Trigonal SrFeO6I from first principles

The starting structure is a calculated one, made by putting other elements into a structure from the Materials Project or the Crystallography Open Database and relaxing it with the learned potential PET-OMat.

Our DFT code relaxed the cell in HSE06, with our DFT code's soft PAW datasets, plane waves to 420 eV, Gaussian smearing of 0.02 eV. A copy was also relaxed with r2SCAN (our DFT code).

Computing times, on virtual CPUs of a shared AMD EPYC server
Method | k-points | One run
HSE06 (our DFT code) | 5×5×5 | 64 s on 4 CPUs
HSE06 (VASP) | 3×3×3 | not given
r2SCAN (our DFT code) | 5×5×5 | 58 s on 1 CPU
r2SCAN+rVV10 (our DFT code) | 5×5×5 | 39 s on 1 CPU
HISS (our DFT code) | 3×3×3 | 98 s on 1 CPU
PBEsol+DMFT (w2dynamics) | 8×8×6 | not given
One run is the wall time to compute the 9-atom cell from scratch, at fixed geometry with those k-points, plus any analysis of its bands, orbitals and charges, which differs between methods. Semilocal runs correct the energies, forces and stresses of HSE06 (VASP) and HISS (our DFT code) for a coarse k-mesh, and a single run's time leaves them out. DMFT's k-points and times are for primitive cells, which can have fewer atoms, and one run covers its bands and all the iterations of its loop.

Spin-orbit coupling is left out of the properties listed below, though the crystal holds I. The formation energy's elemental references include the I2 molecule. Bulk SrFeO6I was computed with parallel spins. At its relaxed geometry under PBEsol, the lower of two antiparallel starts ends about 25 meV per magnetic atom lower, so the moment, gap and stability given are not the ground state's.

Band gap (eV): HSE06 gives 3.12, r2SCAN gives 1.23
Formation energy (eV/atom): HSE06 gives −1.430, r2SCAN gives −1.511
Spin moment per atom (μB): HSE06 gives 0.56, r2SCAN gives 0.56
Volume per atom (Å³): HSE06 gives 13.91, r2SCAN gives 13.93

In HSE06 the conduction edge is mainly Fe d. In VASP, PBEsol converged to another spin state. PBEsol in our DFT code disagrees on the band gap, giving 0.07 eV. Local-orbital BLYP in the program SIESTA disagrees on the band gap, giving 0.16 eV. Dynamical mean-field theory (PBEsol+DMFT in w2dynamics; U = 7.2 eV and J = 0.82 eV on Fe d; a static U of 3 eV on I p and 8 eV on O p) describes the paramagnet at 600 K. Such results depend on U and J, and a gap is typically 0.6 eV off. The paramagnet is an insulator, whose states are 41% Fe d just below the gap and 4% just above. It has a gap of about 2.9 eV and unscreened d moments of up to 4.7 μB.

At 0 K, PBEsol in our DFT code finds no imaginary vibration at the zone centre.

The crystal is trigonal (P312). Its primitive cell in POSCAR format:
SrFeO6I
1.0
5.1923 0 0
-2.5962 4.4967 0
0 0 5.3609
O Fe Sr I
6 1 1 1
Direct
0.3884 0.0212 0.6987
0.9788 0.3672 0.6987
0.6328 0.6116 0.6987
0.9788 0.6116 0.3013
0.6328 0.0212 0.3013
0.3884 0.3672 0.3013
0.3333 0.6667 0.5
0 0 0
0.6667 0.3333 0.5